Hexagonal NdCrGe3 from first principles

The starting structure is Materials Project mp-13008.

Method
VASP relaxed the atoms and the lattice in PBE, with PBE PAW potentials (Cr_pv, Ge_d, Nd_3), a 520 eV cutoff, Gaussian smearing of 0.1 eV and 5×5×5 k-points along the computed cell's own vectors. The spins are collinear and spin–orbit coupling is left out, so no moment has an orbital part. An atom's moment is the part within a sphere round it, so the atoms' moments needn't add up to the cell's. In a test, such moments on V to Ni lay typically 0.2 to 0.4 μB from measured ordered moments. In a test, a search of spin orders like the one below ended with antiparallel spins for three in four known antiferromagnets, and with parallel ones for seven in eight ferromagnets.

Computing times, on virtual CPUs of a shared Intel Xeon server
Method | k-points | Work | Runs | Total CPU time
PBE (VASP) | 5×5×5 | 1 cell of 10 atoms, relaxed | 6 | 4.7 h
A total includes any relaxation, mostly from another method's geometry, and further runs for band edges, spin states, other properties or references, whose cells and meshes can differ.

The 4f electrons of Nd are frozen in the core, as in Nd³⁺, so no computed moment includes theirs. By Hund's rules the free ion has 3.27 μB, from spin and orbit together, and a crystal's field can lower that. The PBE formation energy is against the pure elements, each relaxed by the same method, and has no fitted corrections. In a test on known compounds, such values lay typically 0.05 eV per atom from measured enthalpies, and over 0.18 in one case of ten. It doesn't show whether the crystal is stable against other compounds.

Structure
The crystal is hexagonal, P63/mmc (No. 194), with a = 6.159 Å, c = 5.730 Å. These and the sites are of the conventional cell, and the computed one has 10 atoms.

Element | Site | Position | Spin moment in PBE, without the 4f electrons of Nd (μB)
Cr | 2a | 0, 0, 0 | 1.59
Ge | 6h | 0.1922, 0.3843, 1/4 | −0.04
Nd | 2d | 2/3, 1/3, 1/4 | −0.06

Results
Property | Method and value
Net spin moment of the 10-atom cell, without the 4f electrons of Nd | PBE gives 2.74 μB
Formation energy | PBE gives −0.389 eV/atom
Volume | PBE gives 18.82 Å³ per atom

In PBE the state given has parallel spins, and no gap or one of under 0.1 eV. Its spins started with sizes of 3 μB on Cr. The crystal was first relaxed from a start with parallel spins, and two other patterns of signs were then tried at that geometry. The first state is the one given. The nearest other had antiparallel spins that cancel, and lay 8 meV per atom of Cr above it. So small a difference leaves the true order open. The relaxation kept the symmetry of the atoms and their starting spins. Any distortions of under 0.02 Å were then averaged out.

Experiment
The measured lattice constant a is 6.1264 Å at 295 K (Bie et al., 2007), while PBE gives 6.159 Å. The measured lattice constant c is 5.6914 Å at 295 K (Bie et al., 2007), while PBE gives 5.730 Å.